Crystal record: TaNb3Se8 (P3m1)

The starting structure is that of NbSe2 (P-6m2), with 1/4 of the Nb replaced by Ta in one ordered arrangement.

How was it computed?
PBE+D3(BJ): plane-wave DFT (GPAW), gave the structure

Computing times, on virtual CPUs of a shared server
Method | k-points | One run
PBE+D3(BJ) (GPAW) | 10×10×1 | 2.1 min on 2 CPUs
One run is the wall time to compute the 12-atom cell from scratch, at fixed geometry with those k-points, plus any analysis of its bands, orbitals and charges, which differs between methods.

The density of states is a broadened average over interpolated bands, and can be 20% or more from the value at the Fermi level itself. The orbitals' densities at the program's own Fermi level add up to more than the PBE+D3(BJ) density of states. Two such values in three are over 10% too low, and some by half. The k-mesh alone can make changes of about 3% in the density of states, so its trend here is hardly resolved.

Where are the atoms?
data_TaNb3Se8
_symmetry_space_group_name_H-M 'P3m1'
_symmetry_Int_Tables_number 156
_cell_length_a 3.421
_cell_length_b 3.421
_cell_length_c 24.518
_cell_angle_alpha 90
_cell_angle_beta 90
_cell_angle_gamma 120
loop_
_atom_site_label
_atom_site_fract_x
_atom_site_fract_y
_atom_site_fract_z
Se1 0.6667 0.3333 0.9324
Se2 0.3333 0.6667 0.6836
Se3 0.3333 0.6667 0.3161
Se4 0.6667 0.3333 0.069
Se5 0.3333 0.6667 0.8207
Se6 0.3333 0.6667 0.1794
Se7 0 0 0.4309
Se8 0 0 0.5678
Nb1 0 0 0.0007
Nb2 0 0 0.2474
Nb3 0.6667 0.3333 0.4994
Ta1 0 0 0.7524

What does the calculation predict?
Property | PBE+D3(BJ)
Formation energy (eV/atom) | −0.853
Volume per atom (Å³) | 20.71
Density of states within 0.4 eV of E_F (states/eV per atom) | 0.69

It has no band gap in PBE+D3(BJ), and the states at the Fermi level are mainly Nb d and Se p. The tight-binding model GFN1-xTB disagrees on the volume per atom, giving 17.63 Å³.